CsRbCa2Y2Te6 (C2/m)

CsRbCa2Y2Te6 was built from CsCaYTe3 (Cmcm; itself made from CsLaZnTe3 by substitution) by making a 2 + 2 superlattice of Cs and Rb (001) planes (on the ordered crystal's own axes).

Structure relaxed by PBE in the program Quantum ESPRESSO. Also run on that structure: the hybrid r2SCANh (VASP). Relaxed separately: the machine-learned potential MACE-MPA-0.

Computing times, on virtual CPUs of a shared server
Method | k-points | One run
PBE (Quantum ESPRESSO) | 4×4×1 | 5.9 min on 8 CPUs
revTPSS (VASP) | 4×4×1 | not given
r2SCANh (VASP) | 2×2×1 | not given
MACE-MPA-0 | n/a | under 1 s on 1 CPU
One run is the wall time to compute the 24-atom cell from scratch, at fixed geometry with those k-points, plus any analysis of its bands, orbitals and charges, which differs between methods.

Spin-orbit coupling is left out of the properties listed below, though the crystal holds Te.

data_CsRbCa2Y2Te6
_symmetry_space_group_name_H-M 'C2/m'
_symmetry_Int_Tables_number 12
_cell_length_a 17.062
_cell_length_b 4.751
_cell_length_c 24.45
_cell_angle_alpha 90
_cell_angle_beta 90.04
_cell_angle_gamma 90
loop_
_atom_site_label
_atom_site_fract_x
_atom_site_fract_y
_atom_site_fract_z
Ca1 0.5365 0 0.3754
Ca2 0.4601 0 0.1254
Y1 0 0 0.5
Y2 0 0 0
Y3 0.0009 0 0.2507
Te1 0.0678 0 0.6246
Te2 0.0641 0 0.1255
Te3 0.6215 0 0.2694
Te4 0.3803 0 0.2336
Te5 0.3792 0 0.5181
Te6 0.3796 0 0.0175
Rb1 0.261 0 0.3762
Cs1 0.7419 0 0.1261

Property | Method and value
Band gap (eV) | PBE gives 1.41, r2SCANh gives 2.28
Formation energy (eV/atom) | PBE gives −1.335, MACE-MPA-0 gives −1.352
Volume per atom (Å³) | PBE gives 41.29, MACE-MPA-0 gives 40.71
Bulk modulus (GPa) | MACE-MPA-0 gives 16

In PBE the gap is indirect; the valence edge is mainly Te p; the conduction edge is mainly Y d.

At 0 K, MACE-MPA-0 finds no imaginary vibration in a supercell of 48 atoms.